MoGeSi (Fdd2)

MoGeSi was derived from TiGeSi (Fdd2; itself made from TiSi2 by substitution) by replacing Ti by Mo.

Method
We optimised the atoms and lattice with plane-wave r2SCAN in our DFT code, keeping the symmetry. For comparison we relaxed it with PBEsol (our DFT code).

Computing times, on virtual CPUs of a shared Intel Xeon (Granite Rapids) server
Method | k-points | One run
r2SCAN (our DFT code) | 9×9×9 | 3.7 min on 1 CPU
PBEsol (our DFT code) | 9×9×9 | 2.1 min on 1 CPU
SCAN (VASP) | 9×9×9 | not given
One run is the wall time to compute the 6-atom cell from scratch, at fixed geometry with those k-points, plus any analysis of its bands, orbitals and charges, which differs between methods.

The plasma energy is the unscreened one, from the bands' slopes on the Fermi surface, which was sampled on a fine grid of its own, and not on the k-mesh. It is not the plasmon's energy, which is shifted by transitions between bands. Among metals that have been measured, Drude fits to optical data mostly come within 10% of such values for simple and noble metals. They are up to about 40% lower for transition metals and their compounds, and lower still for strongly correlated ones. The mean over directions is a root mean square. The product ρλ of resistivity and mean free path follows from the Fermi surface alone, which was sampled on a fine grid of its own, and not on the k-mesh. It assumes one mean free path λ for all electrons, and gives neither ρ nor λ by itself. The smaller it is, the less resistivity a thin film's or wire's surfaces add. As a guide to real films it is rough: among metals that have been measured, fits to resistivity against thickness match it for some, and are larger for most, at times tenfold. The mean over directions is a harmonic one.

Properties
Property | r2SCAN | PBEsol
Formation energy (eV/atom) | −0.155 | −0.307
Volume per atom (Å³) | 14.21 | 14.04
Drude plasma energy (mean over directions), in eV | 1.88 | 2.23
Resistivity times mean free path, ρλ (mean over directions), in 10⁻¹⁶ Ω m² | 52.2 | 36.9

It has no band gap in r2SCAN, and the states at the Fermi level are mainly Mo d.

Stability
At 0 K, PBEsol finds an imaginary vibration in a supercell of 162 atoms, which may only come from too few k-points.

Structure
The crystal is orthorhombic (Fdd2). Its primitive cell in POSCAR format:
MoGeSi
1.0
0 4.3836 4.1462
2.3453 0 4.1462
2.3453 4.3836 0
Si Mo Ge
2 2 2
Direct
0.3347 0.3347 0.1653
0.0847 0.0847 0.9153
0.0036 0.0036 0.4964
0.7536 0.7536 0.2464
0.6616 0.6616 0.8384
0.4116 0.4116 0.5884